Monoclinic Al4S3Se2Te from first principles

This crystal was derived from In4S3Se2Te (Cm; itself made from In2Se3 by substitution) by replacing In by Al.

Method
VASP relaxed the cell in rev-vdW-DF2, with PBE PAW potentials (Al, S, Se, Te), a 450 eV cutoff, Gaussian smearing of 0.1 eV.

Computing times, on virtual CPUs of a shared Intel Xeon server
Method | k-points | One run
rev-vdW-DF2 (VASP) | 10×10×2 | 2.5 min on 4 CPUs
r2SCAN+D3(BJ) (VASP) | 10×10×2 | 5.7 min on 1 CPU
MVS (VASP) | 10×10×2 | 4.8 min on 1 CPU
HSE06+D3(BJ) (VASP) | 10×10×2 | 9.8 min on 16 CPUs
One run is the wall time to compute the 10-atom cell from scratch, at fixed geometry with those k-points, plus any analysis of its bands, orbitals and charges, which differs between methods. HSE06+D3(BJ) (VASP) takes its exact exchange from every second k-point along each axis.

A machine-learned potential finds that this structure, once disturbed, distorts and gains at least 24 meV per atom. The formation energy's elemental references include the S8 molecule. The density of states is a broadened average over interpolated bands, and can be 20% or more from the value at the Fermi level itself.

Properties
Property | rev-vdW-DF2
Formation energy (eV/atom) | −0.882
Volume per atom (Å³) | 21.29
Density of states at E_F (states/eV per atom) | 0.12

It has no band gap in rev-vdW-DF2, and the states at the Fermi level are mainly Te p and Al s. It has none in HSE06+D3(BJ) either.

Structure
The crystal is monoclinic, Cm (No. 8), with a = 6.412 Å, b = 3.600 Å, c = 18.449 Å, β = 90.4°. Its sites are S 2a (0.049, 0, 0.5119), 2a (0.321, 0, 0.6626), 2a (0.653, 0, 0.8330); Se 2a (0.054, 0, 0.9890), 2a (0.321, 0, 0.1543); Al 2a (0.334, 0, 0.4272), 2a (0.643, 0, 0.0863), 2a (0.322, 0, 0.8898), 2a (0.641, 0, 0.6059); Te 2a (0.662, 0, 0.3399).